Relaxed structures: BaCa2Sn4

In BaCa2Sn4, every Ba atom was replaced by Sr or Eu. Each began in the structure of BaCa2Sn4, and the atoms and the lattice relaxed within its symmetry.

BaCa2Sn4 (Immm), relaxed in BEEF-vdW (VASP):
{"group": "Immm", "cell": {"a": 4.59, "b": 4.96, "c": 20.976}, "sites": [["Ba", "2a", 0, 0, 0], ["Ca", "4j", 0, 0.5, 0.3188], ["Sn", "4i", 0, 0, 0.4256], ["Sn", "4j", 0, 0.5, 0.1632]]}

BaCa2Sn4 (Immm), relaxed in r2SCAN (our DFT code):
{"group": "Immm", "cell": {"a": 4.534, "b": 4.941, "c": 20.523}, "sites": [["Ba", "2a", 0, 0, 0], ["Ca", "4j", 0, 0.5, 0.3182], ["Sn", "4i", 0, 0, 0.4257], ["Sn", "4j", 0, 0.5, 0.1617]]}

BaCa2Sn4 (Immm), relaxed in HSE06 (our DFT code):
{"group": "Immm", "cell": {"a": 4.535, "b": 4.957, "c": 20.471}, "sites": [["Ba", "2a", 0, 0, 0], ["Ca", "4j", 0, 0.5, 0.3182], ["Sn", "4i", 0, 0, 0.4263], ["Sn", "4j", 0, 0.5, 0.1608]]}

BaCa2Sn4 (Immm), relaxed in AM05 (SIESTA):
{"group": "Immm", "cell": {"a": 4.505, "b": 4.862, "c": 20.508}, "sites": [["Ba", "2a", 0, 0, 0], ["Ca", "4j", 0, 0.5, 0.3182], ["Sn", "4i", 0, 0, 0.4266], ["Sn", "4j", 0, 0.5, 0.1627]]}

SrCa2Sn4 (Immm), relaxed in r2SCAN (our DFT code):
{"group": "Immm", "cell": {"a": 4.448, "b": 4.845, "c": 20.562}, "sites": [["Ca", "4j", 0, 0.5, 0.3182], ["Sn", "4i", 0, 0, 0.4277], ["Sn", "4j", 0, 0.5, 0.1618], ["Sr", "2a", 0, 0, 0]]}

SrCa2Sn4 (Immm), relaxed in AM05 (SIESTA):
{"group": "Immm", "cell": {"a": 4.428, "b": 4.761, "c": 20.595}, "sites": [["Ca", "4j", 0, 0.5, 0.3179], ["Sn", "4i", 0, 0, 0.4283], ["Sn", "4j", 0, 0.5, 0.1627], ["Sr", "2a", 0, 0, 0]]}

EuCa2Sn4 (Immm), spin-polarized, relaxed in BEEF-vdW (VASP):
{"group": "Immm", "cell": {"a": 4.48, "b": 4.79, "c": 20.986}, "sites": [["Ca", "4j", 0, 0.5, 0.3184], ["Eu", "2a", 0, 0, 0], ["Sn", "4i", 0, 0, 0.4292], ["Sn", "4j", 0, 0.5, 0.1621]]}

EuCa2Sn4 (Immm), spin-polarized, relaxed in r2SCAN (our DFT code):
{"group": "Immm", "cell": {"a": 4.426, "b": 4.763, "c": 20.503}, "sites": [["Ca", "4j", 0, 0.5, 0.3179], ["Eu", "2a", 0, 0, 0], ["Sn", "4i", 0, 0, 0.4293], ["Sn", "4j", 0, 0.5, 0.1606]]}

EuCa2Sn4 (Immm), spin-polarized, relaxed in HSE06 (our DFT code):
{"group": "Immm", "cell": {"a": 4.438, "b": 4.827, "c": 20.486}, "sites": [["Ca", "4j", 0, 0.5, 0.318], ["Eu", "2a", 0, 0, 0], ["Sn", "4i", 0, 0, 0.4289], ["Sn", "4j", 0, 0.5, 0.1603]]}
